Relaxed structures: Cu2C3S3

In Cu2C3S3, one S atom in 12 (site 2 of 3) was replaced by Sn or Pt. All runs used one cell of 32 atoms, in which the atoms and the lattice relaxed.

Sn substituting for S (site 2 of 3) in Cu2C3S3 (P-1), 1 in 12, relaxed in r2SCAN:
32
Lattice="7.4671 0.9977 -0.5611 -1.7713 -9.0362 0.1586 2.8988 -3.4705 -7.5189" pbc="T T T"
Cu 1.316 -12.414 -7.36
Cu 4.826 -11.857 -7.403
C 7.027 -6.112 -7.206
C 7.941 -8.356 -7.033
C 3.48 -6.504 -7.018
C 4.266 -8.81 -6.75
S 6.32 -4.667 -6.481
C 7.421 -7.201 -6.41
S 2.662 -5.124 -6.33
C 3.757 -7.622 -6.2
S 4.571 -10.244 -5.726
S 0.799 -10.843 -5.545
S 7.349 -7.097 -4.66
Cu 4.529 -1.797 -4.552
Cu 8.39 -1.303 -4.642
S 3.58 -7.534 -4.448
Cu 6.951 -4.627 -4.321
Cu 3.341 -5.126 -4.177
Cu 5.393 -6.562 -3.711
Cu 1.644 -6.875 -3.48
S 4.996 -3.784 -3.455
S 1.341 -4.419 -3.206
Sn 3.569 -0.982 -2.204
S 0.852 -1.581 -1.835
S 6.146 -6.206 -1.654
C 4.844 -3.789 -1.668
C 1.309 -4.285 -1.437
S 2.317 -6.828 -1.329
C 4.238 -2.7 -1.067
C 5.274 -4.892 -0.903
C 0.897 -3.07 -0.867
C 1.598 -5.401 -0.619

Sn substituting for S (site 2 of 3) in Cu2C3S3 (P-1), 1 in 12, relaxed in PBEsol:
32
Lattice="7.3956 0.9735 -0.5728 -1.7362 -8.9584 0.1541 2.8954 -3.4542 -7.472" pbc="T T T"
Cu 4.819 -11.776 -7.351
Cu 1.375 -12.317 -7.319
C 6.961 -6.083 -7.171
C 7.902 -8.319 -7.001
C 3.468 -6.459 -6.978
C 4.273 -8.758 -6.709
C 7.364 -7.173 -6.377
S 6.239 -4.654 -6.441
S 2.639 -5.087 -6.294
C 3.748 -7.576 -6.16
S 4.589 -10.184 -5.685
S 0.848 -10.776 -5.508
S 7.29 -7.077 -4.629
Cu 8.358 -1.297 -4.626
Cu 4.531 -1.793 -4.538
S 3.558 -7.501 -4.412
Cu 6.899 -4.616 -4.306
Cu 3.314 -5.102 -4.161
Cu 5.353 -6.512 -3.692
Cu 1.642 -6.83 -3.453
S 4.961 -3.765 -3.463
S 1.343 -4.384 -3.207
Sn 3.527 -0.961 -2.222
S 0.837 -1.55 -1.836
S 6.146 -6.157 -1.664
C 4.804 -3.764 -1.683
C 1.318 -4.249 -1.442
S 2.337 -6.786 -1.33
C 4.181 -2.684 -1.08
C 5.247 -4.863 -0.916
C 0.897 -3.036 -0.873
C 1.612 -5.363 -0.624

Sn substituting for S (site 2 of 3) in Cu2C3S3 (P-1), 1 in 12, relaxed in HSE06:
32
Lattice="7.7262 0.982 -0.4969 -1.8295 -8.8937 0.1854 2.9286 -3.381 -7.5389" pbc="T T T"
Cu 4.954 -11.637 -7.349
C 7.217 -6.013 -7.184
C 8.195 -8.212 -7.052
C 3.546 -6.352 -6.949
C 4.359 -8.625 -6.717
C 7.642 -7.096 -6.408
S 6.5 -4.592 -6.438
S 2.717 -4.982 -6.272
C 3.839 -7.46 -6.144
S 0.845 -10.68 -5.656
S 4.702 -10.031 -5.687
S 7.526 -7.061 -4.66
Cu 4.64 -1.733 -4.588
Cu 8.558 -1.188 -4.59
S 3.645 -7.385 -4.401
Cu 7.212 -4.471 -4.275
Cu 3.369 -5.005 -4.107
Cu 5.543 -6.46 -3.707
Cu 1.603 -6.895 -3.45
S 5.145 -3.734 -3.421
S 1.363 -4.265 -3.139
Sn 3.634 -0.992 -2.162
S 6.379 -6.1 -1.653
S 0.865 -1.478 -1.679
C 5.003 -3.735 -1.649
C 1.32 -4.185 -1.373
S 2.353 -6.71 -1.305
C 4.376 -2.675 -1.025
C 5.478 -4.817 -0.893
C 0.916 -2.993 -0.772
C 1.626 -5.301 -0.568
Cu -1.593 -8.805 0.162

Pt substituting for S (site 2 of 3) in Cu2C3S3 (P-1), 1 in 12, relaxed in r2SCAN:
32
Lattice="7.4481 0.8676 -0.6942 -1.6343 -8.6542 0.043 3.0853 -3.4548 -7.5145" pbc="T T T"
Cu 6.798 -3.01 -7.655
C 8.246 -8.231 -7.368
C 7.14 -6.051 -7.314
C 3.623 -6.463 -7.069
C 4.575 -8.691 -6.871
C 7.596 -7.21 -6.661
S 2.76 -5.095 -6.409
S 6.391 -4.756 -6.408
C 3.898 -7.601 -6.305
S 1.311 -10.569 -5.872
S 4.994 -10.079 -5.885
S 7.337 -7.436 -4.919
Cu 8.801 -1.182 -4.807
S 3.513 -7.605 -4.571
Cu 3.499 -4.656 -4.357
Cu 3.435 -9.815 -4.151
Cu 6.967 -4.601 -4.198
Cu 5.35 -6.634 -3.875
S 5.131 -3.3 -3.595
Cu 1.525 -7.178 -3.285
S 1.51 -4.248 -3.271
Pt 3.286 -1.049 -2.316
S 6.366 -5.79 -2.095
C 4.903 -3.461 -1.856
S 0.959 -1.442 -1.735
S 2.622 -6.61 -1.455
C 1.449 -4.131 -1.513
C 5.402 -4.599 -1.216
C 4.169 -2.475 -1.198
C 0.939 -2.975 -0.895
C 1.783 -5.239 -0.73
Cu -1.34 -8.548 -0.102

Pt substituting for S (site 2 of 3) in Cu2C3S3 (P-1), 1 in 12, relaxed in PBEsol:
32
Lattice="7.3278 0.8943 -0.7631 -1.6445 -8.5991 0.0549 3.0926 -3.42 -7.4711" pbc="T T T"
Cu 6.706 -2.974 -7.652
C 8.17 -8.135 -7.352
C 7.032 -5.969 -7.311
C 3.58 -6.39 -7.053
C 4.544 -8.611 -6.836
C 7.502 -7.122 -6.649
S 2.715 -5.022 -6.402
S 6.252 -4.697 -6.406
C 3.852 -7.524 -6.281
S 4.933 -10.008 -5.856
S 1.363 -10.492 -5.782
S 7.256 -7.348 -4.902
Cu 8.674 -1.177 -4.887
S 3.473 -7.536 -4.55
Cu 3.442 -4.701 -4.338
Cu 3.292 -9.76 -4.228
Cu 6.858 -4.55 -4.219
Cu 5.302 -6.555 -3.891
S 5.036 -3.281 -3.625
Cu 1.569 -7.047 -3.288
S 1.496 -4.236 -3.274
Pt 3.173 -1.008 -2.394
S 6.311 -5.708 -2.113
C 4.812 -3.404 -1.888
S 0.908 -1.412 -1.761
C 1.441 -4.094 -1.523
S 2.63 -6.567 -1.428
C 5.324 -4.535 -1.243
C 4.062 -2.416 -1.242
C 0.908 -2.939 -0.918
C 1.774 -5.198 -0.731
Cu -1.307 -8.478 -0.082

Pt substituting for S (site 2 of 3) in Cu2C3S3 (P-1), 1 in 12, relaxed in HSE06:
32
Lattice="7.6657 0.9429 -0.6366 -1.7712 -8.6615 0.0121 3.0774 -3.4344 -7.5429" pbc="T T T"
Cu 6.865 -2.978 -7.619
C 8.33 -8.165 -7.39
C 7.198 -6.008 -7.29
C 3.672 -6.403 -7.083
C 4.56 -8.642 -6.89
C 7.696 -7.159 -6.657
S 2.815 -5.023 -6.446
S 6.442 -4.735 -6.371
C 3.918 -7.541 -6.317
S 1.197 -10.578 -5.978
S 4.979 -10.018 -5.901
S 7.491 -7.412 -4.914
Cu 8.943 -1.158 -4.852
S 3.533 -7.519 -4.589
Cu 3.479 -4.522 -4.357
Cu 3.454 -9.735 -4.15
Cu 7.079 -4.468 -4.177
Cu 5.443 -6.64 -3.876
S 5.157 -3.198 -3.552
Cu 1.451 -7.168 -3.328
S 1.453 -4.24 -3.26
Pt 3.33 -1.088 -2.325
S 6.443 -5.706 -2.102
C 4.94 -3.414 -1.822
S 1.071 -1.416 -1.709
S 2.537 -6.617 -1.461
C 1.426 -4.12 -1.506
C 5.466 -4.546 -1.207
C 4.199 -2.456 -1.145
C 0.985 -2.951 -0.877
C 1.74 -5.234 -0.726
Cu -1.405 -8.53 -0.16
